Magnetic moments of TiNb3Ni12 (Pmm2)

The starting structure is Materials Project mp-1217370.

Method
VASP relaxed the atoms and the lattice in PBE, with PBE PAW potentials (Ti_pv, Ni_pv, Nb_pv), a 520 eV cutoff, Gaussian smearing of 0.1 eV and 6×3×6 k-points along the computed cell's own vectors. The spins are collinear and spin–orbit coupling is left out, so no moment has an orbital part. An atom's moment is the part within a sphere round it, so the atoms' moments needn't add up to the cell's.

Computing times, on virtual CPUs of a shared Intel Xeon server
Method | k-points | Work | Runs | Total CPU time
PBE (VASP) | 6×3×6 | 1 cell of 16 atoms, relaxed | 4 | 3.1 h
A total includes any relaxation, mostly from another method's geometry, and further runs for band edges, spin states, other properties or references, whose cells and meshes can differ.

The PBE formation energy is against the pure elements, each relaxed by the same method, and has no fitted corrections. In a test on known compounds, such values lay typically 0.05 eV per atom from measured enthalpies, and over 0.18 in one case of ten. It doesn't show whether the crystal is stable against other compounds.

Results
Net spin moment of the 16-atom cell: PBE gives 0.00 μB
Formation energy: PBE gives −0.327 eV/atom
Volume: PBE gives 12.23 Å³ per atom

In PBE the state given has no atom with a moment of 0.1 μB or more, and no gap or one of under 0.1 eV. Its spins started with sizes of 1.5 μB on Ni. The crystal was first relaxed from a start with parallel spins, and two other patterns of signs were then tried at that geometry. Both ended with much the same moments as the first. An order that wasn't tried may lie lower. The relaxation kept the symmetry of the atoms and their starting spins. Any distortions of under 0.02 Å were then averaged out.

Structure
The crystal is orthorhombic (Pmm2). Its 16-atom cell in fractional coordinates:
a, b, c = 4.212, 10.23, 4.543 Å; α, β, γ = 90°, 90°, 90°
Ti 0.5 0 0.3491
Ni 0.5 0.122 0.8396
Ni 0.5 0.6249 0.8406
Ni 0.5 0.878 0.8396
Ni 0.5 0.3751 0.8406
Ni 0 0.6261 0.1604
Ni 0 0.1237 0.1609
Ni 0 0.8763 0.1609
Ni 0 0.3739 0.1604
Ni 0 0 0.6822
Ni 0 0.5 0.6847
Ni 0.5 0.7522 0.3139
Ni 0.5 0.2478 0.3139
Nb 0.5 0.5 0.3477
Nb 0 0.7512 0.6528
Nb 0 0.2488 0.6528

Spin moments in μB, in the same order of atoms:
PBE: 0.00 0.00 0.00 0.00 0.00 0.00 0.00 0.00 0.00 0.00 0.00 0.00 0.00 0.00 0.00 0.00